Crystal record: Ti2NbVCN3 (Pmm2)

This crystal was built from Ti2NbVN4 (Pmmm; itself made from TiN by substitution) by replacing 25% of the N by C in an ordered pattern.

Structure relaxed by r2SCAN in the program VASP. Relaxed separately: PBEsol (VASP) and the machine-learned potential MACE-MPA-0.

Computing times, on virtual CPUs of a shared server
Method | k-points | One run
r2SCAN (VASP) | 14×10×7 | not given
r2SCAN (GPAW) | 14×10×7 | 11 min on 8 CPUs
PBEsol (VASP) | 14×10×7 | not given
SCAN (VASP) | 14×10×7 | not given
MACE-MPA-0 | n/a | under 1 s on 1 CPU
One run is the wall time to compute the 8-atom cell from scratch, at fixed geometry with those k-points, plus any analysis of its bands, orbitals and charges, which differs between methods.

The density of states is a broadened average over interpolated bands, and can be 20% or more from the value at the Fermi level itself. The formation energy's elemental references include diamond-cubic C.

Property | Method and value
Formation energy (eV/atom) | r2SCAN gives −1.423, PBEsol gives −1.399, MACE-MPA-0 gives −1.262
Volume per atom (Å³) | r2SCAN gives 9.79, PBEsol gives 9.56, MACE-MPA-0 gives 9.72
Bulk modulus (GPa) | MACE-MPA-0 gives 274
Density of states within 0.4 eV of E_F (states/eV per atom) | r2SCAN gives 0.47, PBEsol gives 0.48

It has no band gap in r2SCAN, and the states at the Fermi level are mainly V d and Ti d. The tight-binding model GFN1-xTB disagrees on the volume per atom, giving 8.49 Å³.

At 0 K, MACE-MPA-0 finds no imaginary vibration in a supercell of 32 atoms. Its r2SCAN energy of mixing from Ti2NbVN4 and Ti2NbVC4 in the Pmmm structure is −39 meV/atom.

The crystal is orthorhombic (Pmm2). Its primitive cell in extended XYZ format, in Å:
8
Lattice="-3.0179 0 0 0 -4.2761 0 0 0 6.0675" pbc="T T T"
C 0 -2.138 4.626
N -1.509 0 3.027
N 0 -2.138 1.471
N -1.509 0 0.016
Ti 0 0 4.618
Ti 0 0 1.457
V -1.509 -2.138 5.963
Nb -1.509 -2.138 3.091